Computed properties of GaPS2TeSe (P1)

GaPS2TeSe was derived from InPS2Se2 (P1) by replacing In by Al, then making a 1 + 1 superlattice of Se and Te (001) planes ({001} on the underlying tetragonal axes), then replacing Al by Ga.

How was it computed?
The geometry is from r2SCAN (our DFT code, 500 eV cutoff). Single-point runs followed with the hybrid HSE06 (our DFT code). Values from PBEsol (our DFT code) follow a separate relaxation.

Computing times, on virtual CPUs of a shared AMD EPYC server
Method | k-points | One run
r2SCAN (our DFT code) | 5×6×6 | 2.5 min on 1 CPU
PBEsol (our DFT code) | 5×6×6 | 77 s on 1 CPU
SCAN (VASP) | 5×6×6 | not given
SCAN+rVV10 (VASP) | 5×6×6 | not given
B3LYP (VASP) | 3×3×3 | not given
HSE06 (our DFT code) | 3×3×3 | 64 s on 1 CPU
One run is the wall time to compute the 6-atom cell from scratch, at fixed geometry with those k-points, plus any analysis of its bands, orbitals and charges, which differs between methods.

Spin-orbit coupling is left out of the properties listed below, though the crystal holds Te. The formation energy's elemental references include orthorhombic P and the S8 molecule.

Where are the atoms?
The crystal is triclinic (P1). Its primitive cell in extended XYZ format, in Å:
6
Lattice="6.0072 -0.0551 -0.1557 -0.0932 5.8082 0.0032 2.7488 2.7778 4.569" pbc="T T T"
P 2.687 5.722 2.277
S 7.487 6.932 3.224
S 1.437 4.483 1.213
Te 4.243 1.406 0.979
Se 4.118 4.441 3.398
Ga 2.704 8.561 4.566

What does the calculation predict?
Band gap (eV): r2SCAN gives 1.55, HSE06 gives 2.10, PBEsol gives 1.02
Formation energy (eV/atom): r2SCAN gives −0.358, PBEsol gives −0.266
Volume per atom (Å³): r2SCAN gives 26.98, PBEsol gives 25.42
Mean static permittivity: r2SCAN gives 9.2, PBEsol gives 12.0
Bulk modulus (GPa): PBEsol gives 22
Harmonic-mean electron mass (m_e): r2SCAN gives 0.847, PBEsol gives 0.697

In r2SCAN the gap is indirect; the valence edge is mainly Te p and Se p; the conduction edge is mainly Te p, P s and S p.

What is known of its stability?
At 0 K, r2SCAN finds no imaginary vibration at the zone centre.